Magnetic moments of HfCoSi2 (Immm)

The starting structure is that of HfFeSi2 (Immm), with Fe replaced by Co.

Method
VASP relaxed the atoms and the lattice in PBE, with PBE PAW potentials (Si, Co, Hf_pv), a 520 eV cutoff, Gaussian smearing of 0.1 eV and 5×5×5 k-points along the computed cell's own vectors. The spins are collinear and spin–orbit coupling is left out, so no moment has an orbital part. An atom's moment is the part within a sphere round it, so the atoms' moments needn't add up to the cell's.

Computing times, on virtual CPUs of a shared Intel Xeon server
Method | k-points | Work | Runs | Total CPU time
PBE (VASP) | 5×5×5 | 1 cell of 24 atoms, relaxed | 4 | 5.3 h
A total includes any relaxation, mostly from another method's geometry, and further runs for band edges, spin states, other properties or references, whose cells and meshes can differ.

The PBE formation energy is against the pure elements, each relaxed by the same method, and has no fitted corrections. In a test on known compounds, such values lay typically 0.05 eV per atom from measured enthalpies, and over 0.18 in one case of ten. It doesn't show whether the crystal is stable against other compounds.

Structure
The crystal is orthorhombic, Immm (No. 71), with a = 5.123 Å, b = 7.687 Å, c = 17.035 Å. These and the sites are of the conventional cell, and the computed one has 24 atoms.

Element | Site | Position | Spin moment in PBE (μB)
Si | 8l | 0, 0.1514, 0.1386 | 0.00
Si | 4j | 1/2, 0, 0.2038 | 0.00
Si | 4e | 0.2641, 0, 0 | 0.00
Si | 4f | 0.2417, 0, 1/2 | 0.00
Si | 4i | 0, 0, 0.2864 | 0.00
Co | 4g | 0, 0.2442, 0 | 0.00
Co | 8k | 1/4, 1/4, 1/4 | 0.00
Hf | 8l | 0, 0.2411, 0.4047 | 0.00
Hf | 4j | 0, 1/2, 0.1404 | 0.00

Results
Net spin moment of the 24-atom cell: PBE gives 0.01 μB
Formation energy: PBE gives −0.719 eV/atom
Volume: PBE gives 13.98 Å³ per atom

In PBE the state given has no atom with a moment of 0.1 μB or more, and no gap or one of under 0.1 eV. Its spins started with sizes of 2.5 μB on Co. The crystal was first relaxed from a start with parallel spins, and two other patterns of signs were then tried at that geometry. Both ended with much the same moments as the first. An order that wasn't tried may lie lower. The relaxation kept the symmetry of the atoms and their starting spins. Any distortions of under 0.02 Å were then averaged out.